Relaxed structures: Ba2In2O5

In Ba2In2O5, every In atom was replaced by Sc, Lu or Bi. Each began in the structure of Ba2In2O5, and the atoms and the lattice relaxed within its symmetry.

Ba2In2O5 (P4/mmm), relaxed in r2SCAN (our DFT code):
{"group": "P4/mmm", "cell": {"a": 4.212, "c": 8.351}, "sites": [["Ba", "1a", 0, 0, 0], ["Ba", "1b", 0, 0, 0.5], ["In", "2h", 0.5, 0.5, 0.2464], ["O", "1c", 0.5, 0.5, 0], ["O", "4i", 0, 0.5, 0.2838]]}

Ba2In2O5 (P4/mmm), relaxed in PBEsol (our DFT code):
{"group": "P4/mmm", "cell": {"a": 4.198, "c": 8.276}, "sites": [["Ba", "1a", 0, 0, 0], ["Ba", "1b", 0, 0, 0.5], ["In", "2h", 0.5, 0.5, 0.2482], ["O", "1c", 0.5, 0.5, 0], ["O", "4i", 0, 0.5, 0.2854]]}

Ba2In2O5 (P4/mmm), relaxed in SCAN+rVV10 (VASP):
{"group": "P4/mmm", "cell": {"a": 4.198, "c": 8.309}, "sites": [["Ba", "1a", 0, 0, 0], ["Ba", "1b", 0, 0, 0.5], ["In", "2h", 0.5, 0.5, 0.2472], ["O", "1c", 0.5, 0.5, 0], ["O", "4i", 0, 0.5, 0.2842]]}

Ba2Sc2O5 (P4/mmm), relaxed in r2SCAN (our DFT code):
{"group": "P4/mmm", "cell": {"a": 4.143, "c": 8.226}, "sites": [["Ba", "1a", 0, 0, 0], ["Ba", "1b", 0, 0, 0.5], ["O", "1c", 0.5, 0.5, 0], ["O", "4i", 0, 0.5, 0.279], ["Sc", "2h", 0.5, 0.5, 0.2389]]}

Ba2Sc2O5 (P4/mmm), relaxed in PBEsol (our DFT code):
{"group": "P4/mmm", "cell": {"a": 4.116, "c": 8.144}, "sites": [["Ba", "1a", 0, 0, 0], ["Ba", "1b", 0, 0, 0.5], ["O", "1c", 0.5, 0.5, 0], ["O", "4i", 0, 0.5, 0.2804], ["Sc", "2h", 0.5, 0.5, 0.2401]]}

Ba2Sc2O5 (P4/mmm), relaxed in SCAN+rVV10 (VASP):
{"group": "P4/mmm", "cell": {"a": 4.136, "c": 8.195}, "sites": [["Ba", "1a", 0, 0, 0], ["Ba", "1b", 0, 0, 0.5], ["O", "1c", 0.5, 0.5, 0], ["O", "4i", 0, 0.5, 0.2801], ["Sc", "2h", 0.5, 0.5, 0.2405]]}

Ba2Lu2O5 (P4/mmm), relaxed in SCAN+rVV10 (VASP):
{"group": "P4/mmm", "cell": {"a": 4.293, "c": 8.255}, "sites": [["Ba", "1a", 0, 0, 0], ["Ba", "1b", 0, 0, 0.5], ["Lu", "2h", 0.5, 0.5, 0.248], ["O", "1c", 0.5, 0.5, 0], ["O", "4i", 0, 0.5, 0.2876]]}

Ba2Bi2O5 (P4/mmm), unstable to distortion according to a learned potential, relaxed in r2SCAN (our DFT code):
{"group": "P4/mmm", "cell": {"a": 4.555, "c": 7.831}, "sites": [["Ba", "1a", 0, 0, 0], ["Ba", "1b", 0, 0, 0.5], ["Bi", "2h", 0.5, 0.5, 0.2673], ["O", "1c", 0.5, 0.5, 0], ["O", "4i", 0, 0.5, 0.2619]]}

Ba2Bi2O5 (P4/mmm), unstable to distortion according to a learned potential, relaxed in PBEsol (our DFT code):
{"group": "P4/mmm", "cell": {"a": 4.524, "c": 7.808}, "sites": [["Ba", "1a", 0, 0, 0], ["Ba", "1b", 0, 0, 0.5], ["Bi", "2h", 0.5, 0.5, 0.271], ["O", "1c", 0.5, 0.5, 0], ["O", "4i", 0, 0.5, 0.2689]]}

Ba2Bi2O5 (P4/mmm), unstable to distortion according to a learned potential, relaxed in SCAN+rVV10 (VASP):
{"group": "P4/mmm", "cell": {"a": 4.541, "c": 7.766}, "sites": [["Ba", "1a", 0, 0, 0], ["Ba", "1b", 0, 0, 0.5], ["Bi", "2h", 0.5, 0.5, 0.2705], ["O", "1c", 0.5, 0.5, 0], ["O", "4i", 0, 0.5, 0.2641]]}

Ba2Sc2O5 (P4/mmm), held on the lattice of Ba2In2O5, relaxed in r2SCAN (our DFT code):
{"group": "P4/mmm", "cell": {"a": 4.212, "c": 8.352}, "sites": [["Ba", "1a", 0, 0, 0], ["Ba", "1b", 0, 0, 0.5], ["O", "1c", 0.5, 0.5, 0], ["O", "4i", 0, 0.5, 0.2773], ["Sc", "2h", 0.5, 0.5, 0.2368]]}

Ba2Sc2O5 (P4/mmm), held on the lattice of Ba2In2O5, relaxed in PBEsol (our DFT code):
{"group": "P4/mmm", "cell": {"a": 4.198, "c": 8.276}, "sites": [["Ba", "1a", 0, 0, 0], ["Ba", "1b", 0, 0, 0.5], ["O", "1c", 0.5, 0.5, 0], ["O", "4i", 0, 0.5, 0.2783], ["Sc", "2h", 0.5, 0.5, 0.2378]]}

Ba2Sc2O5 (P4/mmm), held on the lattice of Ba2In2O5, relaxed in SCAN+rVV10 (VASP):
{"group": "P4/mmm", "cell": {"a": 4.197, "c": 8.308}, "sites": [["Ba", "1a", 0, 0, 0], ["Ba", "1b", 0, 0, 0.5], ["O", "1c", 0.5, 0.5, 0], ["O", "4i", 0, 0.5, 0.2786], ["Sc", "2h", 0.5, 0.5, 0.2388]]}
